Relaxed structures: BaSrHf2O6

Biaxial strain was applied to BaSrHf2O6 in the (111) plane. Positive strain is tensile. The atoms and the rest of the lattice relaxed, so that the only stress is the imposed one.

BaSrHf2O6 (Fm-3m), -1% biaxial strain in the (111) plane, relaxed in PBE (GPAW):
{"group": "R-3m", "cell": {"a": 5.86, "c": 14.612}, "sites": [["Ba", "3a", 0, 0, 0], ["Hf", "6c", 0, 0, 0.25], ["O", "9d", 0, 0.5, 0.5], ["O", "9e", 0, 0.5, 0], ["Sr", "3b", 0, 0, 0.5]]}

BaSrHf2O6 (Fm-3m), -0.5% biaxial strain in the (111) plane, relaxed in PBE (GPAW):
{"group": "R-3m", "cell": {"a": 5.89, "c": 14.555}, "sites": [["Ba", "3a", 0, 0, 0], ["Hf", "6c", 0, 0, 0.25], ["O", "9d", 0, 0.5, 0.5], ["O", "9e", 0, 0.5, 0], ["Sr", "3b", 0, 0, 0.5]]}

BaSrHf2O6 (Fm-3m), +0.5% biaxial strain in the (111) plane, relaxed in PBE (GPAW):
{"group": "R-3m", "cell": {"a": 5.949, "c": 14.446}, "sites": [["Ba", "3a", 0, 0, 0], ["Hf", "6c", 0, 0, 0.25], ["O", "9d", 0, 0.5, 0.5], ["O", "9e", 0, 0.5, 0], ["Sr", "3b", 0, 0, 0.5]]}

BaSrHf2O6 (Fm-3m), +1% biaxial strain in the (111) plane, relaxed in PBE (GPAW):
{"group": "R-3m", "cell": {"a": 5.979, "c": 14.394}, "sites": [["Ba", "3a", 0, 0, 0], ["Hf", "6c", 0, 0, 0.25], ["O", "9d", 0, 0.5, 0.5], ["O", "9e", 0, 0.5, 0], ["Sr", "3b", 0, 0, 0.5]]}

BaSrHf2O6 (Fm-3m), +1% biaxial strain in the (111) plane, other dimensions held, relaxed in PBE (GPAW):
{"group": "R-3m", "cell": {"a": 5.979, "c": 14.5}, "sites": [["Ba", "3a", 0, 0, 0], ["Hf", "6c", 0, 0, 0.25], ["O", "9d", 0, 0.5, 0.5], ["O", "9e", 0, 0.5, 0], ["Sr", "3b", 0, 0, 0.5]]}
